Relaxed structures: IrSi

A uniaxial stress strained IrSi along [001]. Positive strain is tensile. The atoms and the rest of the lattice relaxed, so that the only stress is the imposed one.

IrSi (P213), relaxed in PBEsol (VASP):
{"group": "P2_13", "cell": {"a": 4.729}, "sites": [["Ir", "4a", 0.1676, 0.1676, 0.1676], ["Si", "4a", 0.1603, 0.3397, 0.6603]]}

IrSi (P213), relaxed in LDA (SIESTA):
{"group": "P2_13", "cell": {"a": 4.709}, "sites": [["Ir", "4a", 0.1676, 0.1676, 0.1676], ["Si", "4a", 0.1605, 0.3395, 0.6605]]}

IrSi (P213), -0.5% uniaxial strain along [001], relaxed in PBEsol (VASP):
{"group": "P2_12_12_1", "cell": {"a": 4.705, "b": 4.737, "c": 4.737}, "sites": [["Ir", "4a", 0.1675, 0.1675, 0.1677], ["Si", "4a", 0.1605, 0.3395, 0.6597]]}

IrSi (P213), +0.5% uniaxial strain along [001], relaxed in PBEsol (VASP):
{"group": "P2_12_12_1", "cell": {"a": 4.721, "b": 4.721, "c": 4.753}, "sites": [["Ir", "4a", 0.1677, 0.1675, 0.1678], ["Si", "4a", 0.1601, 0.3392, 0.6601]]}

IrSi (P213), +1% uniaxial strain along [001], relaxed in PBEsol (VASP):
{"group": "P2_12_12_1", "cell": {"a": 4.712, "b": 4.713, "c": 4.776}, "sites": [["Ir", "4a", 0.1678, 0.1675, 0.1679], ["Si", "4a", 0.1598, 0.3387, 0.6598]]}

IrSi (P213), +1% uniaxial strain along [001], relaxed in r2SCAN (VASP):
{"group": "P2_12_12_1", "cell": {"a": 4.724, "b": 4.724, "c": 4.787}, "sites": [["Ir", "4a", 0.1689, 0.1685, 0.169], ["Si", "4a", 0.1602, 0.3382, 0.6602]]}

IrSi (P213), +1% uniaxial strain along [001], relaxed in LDA (SIESTA):
{"group": "P2_12_12_1", "cell": {"a": 4.693, "b": 4.693, "c": 4.756}, "sites": [["Ir", "4a", 0.1677, 0.1674, 0.1677], ["Si", "4a", 0.16, 0.3385, 0.66]]}

IrSi (P213), +1% uniaxial strain along [001], other dimensions held, relaxed in PBEsol (VASP):
{"group": "P2_12_12_1", "cell": {"a": 4.729, "b": 4.729, "c": 4.776}, "sites": [["Ir", "4a", 0.1681, 0.1678, 0.1682], ["Si", "4a", 0.1602, 0.3387, 0.6602]]}
